Relaxed structures: SnSTe

Biaxial strain was applied to a sheet of SnSTe in its plane. Positive strain is tensile. Only the atoms relaxed in the strained cells.

A sheet of SnSTe, relaxed in PBE (GPAW):
12
Lattice="3.8969 0 0 0 6.7449 0 0 0 22.6321" pbc="T T F"
Te 0 5.645 6.05
S 1.948 2.293 6.473
Sn 0 1.185 7.86
Sn 1.948 4.477 7.923
Te 1.948 0.061 9.773
Te 0 3.358 9.821
Te 0 1.076 13.31
S 1.948 4.426 13.746
Sn 0 5.538 15.148
Sn 1.948 2.233 15.156
S 0 3.326 16.582
S 1.948 6.697 16.556

A sheet of SnSTe, -0.5% biaxial strain in its plane, relaxed in PBE (GPAW):
12
Lattice="3.8775 0 0 0 6.7115 0 0 0 22.6321" pbc="T T F"
Te 0 5.614 6.017
S 1.939 2.283 6.44
Sn 0 1.177 7.829
Sn 1.939 4.457 7.899
Te 1.939 0.066 9.756
Te 0 3.34 9.803
Te 0 1.07 13.329
S 1.939 4.403 13.765
Sn 1.939 2.22 15.185
Sn 0 5.512 15.172
S 0 3.311 16.615
S 1.939 6.662 16.588

A sheet of SnSTe, +0.5% biaxial strain in its plane, relaxed in PBE (GPAW):
12
Lattice="3.9165 0 0 0 6.7789 0 0 0 22.6321" pbc="T T F"
Te 0 5.676 6.08
S 1.958 2.302 6.503
Sn 0 1.192 7.889
Sn 1.958 4.497 7.944
Te 1.958 0.053 9.788
Te 0 3.378 9.834
Te 0 1.081 13.294
S 1.958 4.45 13.73
Sn 1.958 2.247 15.131
Sn 0 5.566 15.127
S 1.958 6.732 16.526
S 0 3.343 16.552

A sheet of SnSTe, +1% biaxial strain in its plane, relaxed in PBE (GPAW):
12
Lattice="3.936 0 0 0 6.8127 0 0 0 22.6321" pbc="T T F"
Te 0 5.708 6.114
S 1.968 2.315 6.537
Sn 0 1.202 7.921
Sn 1.968 4.519 7.969
Te 1.968 0.047 9.805
Te 0 3.398 9.851
Te 0 1.084 13.274
S 1.968 4.472 13.71
Sn 1.968 2.259 15.103
Sn 0 5.592 15.102
S 0 3.359 16.519
S 1.968 6.765 16.493
